Relaxed structures: Pd14ZnAs

In Pd14ZnAs, one Pd atom in 28 (site 1 of 7) was replaced by Cu, Rh or Ag. All runs used one cell of 32 atoms, in which the atoms and the lattice relaxed.

Cu substituting for Pd (site 1 of 7) in Pd14ZnAs (Amm2), 1 in 28, relaxed in r2SCAN:
32
Lattice="0 -5.7683 0 8.9157 0 0 0 0 9.2164" pbc="T T T"
Cu 0 0 0.001
Pd 0 -2.884 0.058
Pd 2.361 -4.37 0.626
Pd 6.555 -4.37 0.626
Pd 2.361 -1.398 0.626
Pd 6.555 -1.398 0.626
Zn 4.458 -2.884 0.986
As 4.458 0 1.036
Pd 0 -4.371 2.271
Pd 0 -1.398 2.271
Pd 2.186 -2.884 2.879
Pd 6.729 -2.884 2.879
Pd 2.174 0 2.974
Pd 6.742 0 2.974
Pd 4.458 -4.339 3.207
Pd 4.458 -1.429 3.207
Pd 0 -2.884 4.62
Pd 0 0 4.686
Pd 2.396 -4.288 5.241
Pd 6.519 -4.288 5.241
Pd 2.396 -1.48 5.241
Pd 6.519 -1.48 5.241
Zn 4.458 0 5.603
As 4.458 -2.884 5.673
Pd 0 -4.322 6.959
Pd 0 -1.446 6.959
Pd 2.185 0 7.512
Pd 6.731 0 7.512
Pd 2.176 -2.884 7.575
Pd 6.74 -2.884 7.575
Pd 4.458 -4.316 7.85
Pd 4.458 -1.452 7.85

Cu substituting for Pd (site 1 of 7) in Pd14ZnAs (Amm2), 1 in 28, relaxed in PBEsol:
32
Lattice="0 -5.6488 0 8.8771 0 0 0 0 9.2168" pbc="T T T"
Pd 2.325 -4.267 0.615
Pd 6.552 -4.267 0.615
Pd 2.325 -1.382 0.615
Pd 6.552 -1.382 0.615
Zn 4.439 -2.824 1.087
As 4.439 0 1.075
Pd 0 -4.267 2.222
Pd 0 -1.382 2.222
Pd 2.192 -2.824 2.88
Pd 6.685 -2.824 2.88
Pd 2.169 0 2.947
Pd 6.708 0 2.947
Pd 4.439 -4.254 3.309
Pd 4.439 -1.395 3.309
Pd 0 -2.824 4.566
Pd 0 0 4.616
Pd 2.355 -4.212 5.231
Pd 6.522 -4.212 5.231
Pd 2.355 -1.437 5.231
Pd 6.522 -1.437 5.231
As 4.439 -2.824 5.697
Zn 4.439 0 5.706
Pd 0 -4.236 6.897
Pd 0 -1.412 6.897
Pd 2.186 0 7.513
Pd 6.691 0 7.513
Pd 2.173 -2.824 7.551
Pd 6.704 -2.824 7.551
Pd 4.439 -4.222 7.94
Pd 4.439 -1.427 7.94
Pd 0 -2.824 9.207
Cu 0 0 9.168

Rh substituting for Pd (site 1 of 7) in Pd14ZnAs (Amm2), 1 in 28, relaxed in r2SCAN:
32
Lattice="0 -5.7302 0 8.943 0 0 0 0 9.2785" pbc="T T T"
Pd 0 -2.865 0.04
Pd 2.386 -4.34 0.626
Pd 6.557 -4.34 0.626
Pd 2.386 -1.391 0.626
Pd 6.557 -1.391 0.626
Zn 4.471 -2.865 1.048
As 4.471 0 1.121
Pd 0 -4.333 2.262
Pd 0 -1.397 2.262
Pd 2.202 -2.865 2.897
Pd 6.741 -2.865 2.897
Pd 2.183 0 2.989
Pd 6.76 0 2.989
Pd 4.471 -4.308 3.28
Pd 4.471 -1.422 3.28
Pd 0 -2.865 4.622
Pd 0 0 4.68
Pd 2.399 -4.26 5.265
Pd 6.544 -4.26 5.265
Pd 2.399 -1.47 5.265
Pd 6.544 -1.47 5.265
Zn 4.471 0 5.685
As 4.471 -2.865 5.776
Pd 0 -4.294 6.958
Pd 0 -1.437 6.958
Pd 2.203 0 7.54
Pd 6.74 0 7.54
Pd 2.179 -2.865 7.617
Pd 6.763 -2.865 7.617
Pd 4.471 -4.285 7.936
Pd 4.471 -1.446 7.936
Rh 0 0 9.231

Rh substituting for Pd (site 1 of 7) in Pd14ZnAs (Amm2), 1 in 28, relaxed in PBEsol:
32
Lattice="0 -5.6272 0 8.899 0 0 0 0 9.2647" pbc="T T T"
Pd 2.347 -4.251 0.615
Pd 6.552 -4.251 0.615
Pd 2.347 -1.376 0.615
Pd 6.552 -1.376 0.615
Zn 4.45 -2.814 1.125
As 4.45 0 1.149
Pd 0 -4.245 2.22
Pd 0 -1.382 2.22
Pd 2.204 -2.814 2.894
Pd 6.695 -2.814 2.894
Pd 2.18 0 2.961
Pd 6.719 0 2.961
Pd 4.45 -4.232 3.363
Pd 4.45 -1.395 3.363
Pd 0 -2.814 4.57
Pd 0 0 4.614
Pd 2.359 -4.195 5.25
Pd 6.54 -4.195 5.25
Pd 2.359 -1.433 5.25
Pd 6.54 -1.433 5.25
As 4.45 -2.814 5.784
Zn 4.45 0 5.754
Pd 0 -4.22 6.895
Pd 0 -1.407 6.895
Pd 2.199 0 7.533
Pd 6.7 0 7.533
Pd 2.177 -2.814 7.586
Pd 6.722 -2.814 7.586
Pd 4.45 -4.207 8
Pd 4.45 -1.42 8
Pd 0 -2.814 9.247
Rh 0 0 9.179

Ag substituting for Pd (site 1 of 7) in Pd14ZnAs (Amm2), 1 in 28, relaxed in r2SCAN:
32
Lattice="0 -5.7861 0 8.9312 0 0 0 0 9.2754" pbc="T T T"
Ag 0 0 0.031
Pd 0 -2.893 0.073
Pd 2.419 -4.373 0.623
Pd 6.512 -4.373 0.623
Pd 2.419 -1.413 0.623
Pd 6.512 -1.413 0.623
Zn 4.466 -2.893 1.023
As 4.466 0 1.108
Pd 0 -4.341 2.357
Pd 0 -1.445 2.357
Pd 2.211 -2.893 2.891
Pd 6.72 -2.893 2.891
Pd 2.171 0 2.974
Pd 6.761 0 2.974
Pd 4.466 -4.361 3.25
Pd 4.466 -1.425 3.25
Pd 0 -2.893 4.658
Pd 0 0 4.715
Pd 2.404 -4.298 5.26
Pd 6.527 -4.298 5.26
Pd 2.404 -1.488 5.26
Pd 6.527 -1.488 5.26
Zn 4.466 0 5.644
As 4.466 -2.893 5.726
Pd 0 -4.317 6.957
Pd 0 -1.469 6.957
Pd 2.213 0 7.527
Pd 6.719 0 7.527
Pd 2.174 -2.893 7.622
Pd 6.757 -2.893 7.622
Pd 4.466 -4.319 7.868
Pd 4.466 -1.467 7.868

Ag substituting for Pd (site 1 of 7) in Pd14ZnAs (Amm2), 1 in 28, relaxed in PBEsol:
32
Lattice="0 -5.6681 0 8.8958 0 0 0 0 9.2621" pbc="T T T"
Pd 0 -2.834 0.008
Pd 2.379 -4.272 0.618
Pd 6.517 -4.272 0.618
Pd 2.379 -1.396 0.618
Pd 6.517 -1.396 0.618
Zn 4.448 -2.834 1.109
As 4.448 0 1.115
Pd 0 -4.248 2.296
Pd 0 -1.42 2.296
Pd 2.212 -2.834 2.894
Pd 6.684 -2.834 2.894
Pd 2.169 0 2.95
Pd 6.727 0 2.95
Pd 4.448 -4.275 3.333
Pd 4.448 -1.393 3.333
Pd 0 -2.834 4.599
Pd 0 0 4.643
Pd 2.363 -4.223 5.247
Pd 6.532 -4.223 5.247
Pd 2.363 -1.445 5.247
Pd 6.532 -1.445 5.247
As 4.448 -2.834 5.73
Zn 4.448 0 5.726
Pd 0 -4.235 6.894
Pd 0 -1.433 6.894
Pd 2.215 0 7.522
Pd 6.681 0 7.522
Pd 2.171 -2.834 7.59
Pd 6.724 -2.834 7.59
Pd 4.448 -4.228 7.948
Pd 4.448 -1.44 7.948
Ag 0 0 9.24
